Ta6WSi7 (C2/m)

This crystal was modelled from Ta6WC7 (C2/m; itself made from TaC by substitution) by replacing C by Si.

How was it computed?
r2SCAN: meta-GGA DFT (VASP), gave the structure
PBEsol: plane-wave DFT (Quantum ESPRESSO), relaxed for itself
MACE-MPA-0: machine-learned potential, relaxed for itself

Computing times, on virtual CPUs of a shared Intel Xeon server
Method | k-points | One run
r2SCAN (VASP) | 7×7×4 | not given
r2SCAN (GPAW) | 7×7×4 | 7.9 min on 8 CPUs
PBEsol (Quantum ESPRESSO) | 7×7×4 | not given
SCAN (GPAW) | 7×7×4 | 9.8 min on 8 CPUs
MACE-MPA-0 | n/a | under 1 s on 1 CPU
One run is the wall time to compute the 14-atom cell from scratch, at fixed geometry with those k-points, plus any analysis of its bands, orbitals and charges, which differs between methods.

An atom moved by 1.2 Å as the cell relaxed, so its bonds may not be those that it was built with. A machine-learned potential finds that this structure, once disturbed, distorts and gains at least 198 meV per atom. The density of states is a broadened average over interpolated bands, and can be 20% or more from the value at the Fermi level itself.

Where are the atoms?
The crystal is monoclinic (C2/m). Its primitive cell in POSCAR format:
Ta6WSi7
1.0
6.0095 -2.3649 0.0097
6.0095 2.3649 0.0097
-1.1421 0 7.8514
Si Ta W
7 6 1
Direct
0.9913 0.9913 0.3261
0.5884 0.5884 0.4057
0.4116 0.4116 0.5943
0.0087 0.0087 0.6739
0.8241 0.8241 0.7796
0.5 0.5 0
0.1759 0.1759 0.2204
0.1995 0.1995 0.5598
0.8005 0.8005 0.4402
0.6136 0.6136 0.7421
0.2801 0.2801 0.915
0.7199 0.7199 0.085
0.3864 0.3864 0.2579
0 0 0

What is known of its stability?
At 0 K, MACE-MPA-0 finds it unstable against strain.

What does the calculation predict?
Method | Formation energy (eV/atom) | Volume per atom (Å³) | Density of states within 0.4 eV of E_F (states/eV per atom)
r2SCAN | −0.076 | 15.94 | 0.33
PBEsol | −0.158 | 15.69 | 0.37
MACE-MPA-0 | −0.096 | 15.74 | n/a

It has no band gap in r2SCAN, and the states at the Fermi level are mainly Ta d.